WCo2Ni (I4/mmm)

The starting structure is a calculated one from the Alexandria database (agm003176494).

Our DFT code relaxed the cell in r2SCAN, with our DFT code's soft PAW datasets, plane waves to 500 eV, Gaussian smearing of 0.1 eV. A copy was also relaxed with the hybrid HSE06 (our DFT code) and PBEsol (our DFT code).

Computing times, on virtual CPUs of a shared AMD EPYC server
Method | k-points | One run
r2SCAN (our DFT code) | 15×15×15 | 57 s on 1 CPU
r2SCAN (VASP) | 15×15×15 | not given
PBEsol (our DFT code) | 15×15×15 | 41 s on 1 CPU
SCAN (VASP) | 15×15×15 | not given
HSE06 (our DFT code) | 12×12×12 | 30 s on 8 CPUs
HISS (our DFT code) | 12×12×12 | 29 s on 8 CPUs
RPA@r2SCAN (VASP) | n/a | not given
One run is the wall time to compute the 4-atom cell from scratch, at fixed geometry with those k-points, plus any analysis of its bands, orbitals and charges, which differs between methods. The RPA's time for a cell covers about twenty starts of its program, on the primitive cell and several k-meshes, which count as one run.

The properties listed below are for a state with no moment on Co or Ni. HSE06 tends to make a metal's bands too wide and its moments too large, so a GGA is often nearer to measurement. The density of states is a broadened average over interpolated bands, and can be 20% or more from the value at the Fermi level itself.

{"space_group": "I4/mmm (No. 139)", "abc_angstrom": [3.613, 3.613, 6.992], "angles": [90, 90, 90], "sites": [["Co", "4d", 0, 0.5, 0.25], ["Ni", "2b", 0, 0, 0.5], ["W", "2a", 0, 0, 0]]}

Property | r2SCAN | HSE06 | PBEsol
Formation energy (eV/atom) | 0.101 | 0.419 | −0.083
Volume per atom (Å³) | 11.41 | 11.27 | 11.33
Bulk modulus (GPa) | n/a | n/a | 296
Density of states at E_F (states/eV per atom) | 1.05 | 0.52 | 1.18
Shear modulus (GPa) | n/a | n/a | 136
Debye temperature from elasticity (K) | n/a | n/a | 475

It has no band gap in r2SCAN, and the states at the Fermi level are mainly Co d and Ni d. It has none in HSE06 or HISS either. The machine-learned potential SevenNet-0 disagrees on the shear modulus, giving 71 GPa. VdW-DF2 in the program VASP disagrees on the volume per atom, giving 12.52 Å³.

At 0 K, r2SCAN finds no imaginary vibration at the zone centre. In r2SCAN it is unstable against its elements. The RPA's numerical error is about 5 meV per atom in a crystal with a clear gap and 15 in one without, or at times three times that, so it doesn't resolve smaller differences. Its formation energies count from magnetic elements whose own energies can be 0.1 to 0.2 eV per atom off. In RPA@r2SCAN (VASP), at the r2SCAN geometry, this crystal's formation energy from the elements is 0.060 eV/atom.